Relaxed structures: Pb2Bi2Te5

In Pb2Bi2Te5, every Pb atom was replaced by Mg, Ca, Sr or Ba. Each began in the structure of Pb2Bi2Te5, and the atoms and the lattice relaxed within its symmetry.

Pb2Bi2Te5 (P-3m1), relaxed in rVV10 (our DFT code):
{"group": "P-3m1", "cell": {"a": 4.549, "c": 18.394}, "sites": [["Bi", "2d", "1/3", "2/3", 0.89], ["Pb", "2c", 0, 0, 0.339], ["Te", "1a", 0, 0, 0], ["Te", "2d", "1/3", "2/3", 0.2028], ["Te", "2d", "1/3", "2/3", 0.5733]]}

Pb2Bi2Te5 (P-3m1), relaxed in LDA (VASP):
{"group": "P-3m1", "cell": {"a": 4.423, "c": 17.612}, "sites": [["Bi", "2d", "1/3", "2/3", 0.8888], ["Pb", "2c", 0, 0, 0.3386], ["Te", "1a", 0, 0, 0], ["Te", "2d", "1/3", "2/3", 0.2072], ["Te", "2d", "1/3", "2/3", 0.5704]]}

Pb2Bi2Te5 (P-3m1), relaxed in optB88-vdW (CP2K):
{"group": "P-3m1", "cell": {"a": 4.547, "c": 18.851}, "sites": [["Bi", "2d", "1/3", "2/3", 0.8922], ["Pb", "2c", 0, 0, 0.3388], ["Te", "1a", 0, 0, 0], ["Te", "2d", "1/3", "2/3", 0.1982], ["Te", "2d", "1/3", "2/3", 0.5755]]}

Mg2Bi2Te5 (P-3m1), unstable to distortion according to a learned potential, relaxed in r2SCAN+rVV10 (our DFT code):
{"group": "P-3m1", "cell": {"a": 4.503, "c": 17.749}, "sites": [["Bi", "2d", "1/3", "2/3", 0.888], ["Mg", "2c", 0, 0, 0.3665], ["Te", "1a", 0, 0, 0], ["Te", "2d", "1/3", "2/3", 0.2066], ["Te", "2d", "1/3", "2/3", 0.5984]]}

Ca2Bi2Te5 (P-3m1), unstable to distortion according to a learned potential, relaxed in r2SCAN+rVV10 (our DFT code):
{"group": "P-3m1", "cell": {"a": 4.704, "c": 16.51}, "sites": [["Bi", "2d", "1/3", "2/3", 0.8906], ["Ca", "2c", 0, 0, 0.3395], ["Te", "1a", 0, 0, 0], ["Te", "2d", "1/3", "2/3", 0.2064], ["Te", "2d", "1/3", "2/3", 0.5884]]}

Sr2Bi2Te5 (P-3m1), unstable to distortion according to a learned potential, relaxed in r2SCAN+rVV10 (our DFT code):
{"group": "P-3m1", "cell": {"a": 4.818, "c": 16.523}, "sites": [["Bi", "2d", "1/3", "2/3", 0.8965], ["Sr", "2c", 0, 0, 0.3316], ["Te", "1a", 0, 0, 0], ["Te", "2d", "1/3", "2/3", 0.1964], ["Te", "2d", "1/3", "2/3", 0.5812]]}

Ba2Bi2Te5 (P-3m1), unstable to distortion according to a learned potential, relaxed in LDA (VASP):
{"group": "P-3m1", "cell": {"a": 4.892, "c": 15.819}, "sites": [["Ba", "2c", 0, 0, 0.329], ["Bi", "2d", "1/3", "2/3", 0.9], ["Te", "1a", 0, 0, 0], ["Te", "2d", "1/3", "2/3", 0.1918], ["Te", "2d", "1/3", "2/3", 0.5691]]}

Ba2Bi2Te5 (P-3m1), unstable to distortion according to a learned potential, relaxed in r2SCAN+rVV10 (our DFT code):
{"group": "P-3m1", "cell": {"a": 4.923, "c": 16.681}, "sites": [["Ba", "2c", 0, 0, 0.3274], ["Bi", "2d", "1/3", "2/3", 0.9013], ["Te", "1a", 0, 0, 0], ["Te", "2d", "1/3", "2/3", 0.1867], ["Te", "2d", "1/3", "2/3", 0.5746]]}

Ba2Bi2Te5 (P-3m1), unstable to distortion according to a learned potential, relaxed in optB88-vdW (CP2K):
{"group": "P-3m1", "cell": {"a": 4.997, "c": 16.881}, "sites": [["Ba", "2c", 0, 0, 0.3285], ["Bi", "2d", "1/3", "2/3", 0.8986], ["Te", "1a", 0, 0, 0], ["Te", "2d", "1/3", "2/3", 0.1907], ["Te", "2d", "1/3", "2/3", 0.5741]]}

Ba2Bi2Te5 (P-3m1), held on the lattice of Pb2Bi2Te5, relaxed in rVV10 (our DFT code) (doubtful):
{"group": "P-3m1", "cell": {"a": 4.551, "c": 18.384}, "sites": [["Ba", "2c", 0, 0, 0.3243], ["Bi", "2d", "1/3", "2/3", 0.8988], ["Te", "1a", 0, 0, 0], ["Te", "2d", "1/3", "2/3", 0.1944], ["Te", "2d", "1/3", "2/3", 0.5692]]}

Ba2Bi2Te5 (P-3m1), held on the lattice of Pb2Bi2Te5, relaxed in r2SCAN+rVV10 (our DFT code):
{"group": "P-3m1", "cell": {"a": 4.454, "c": 18.444}, "sites": [["Ba", "2c", 0, 0, 0.323], ["Bi", "2d", "1/3", "2/3", 0.9008], ["Te", "1a", 0, 0, 0], ["Te", "2d", "1/3", "2/3", 0.191], ["Te", "2d", "1/3", "2/3", 0.5705]]}
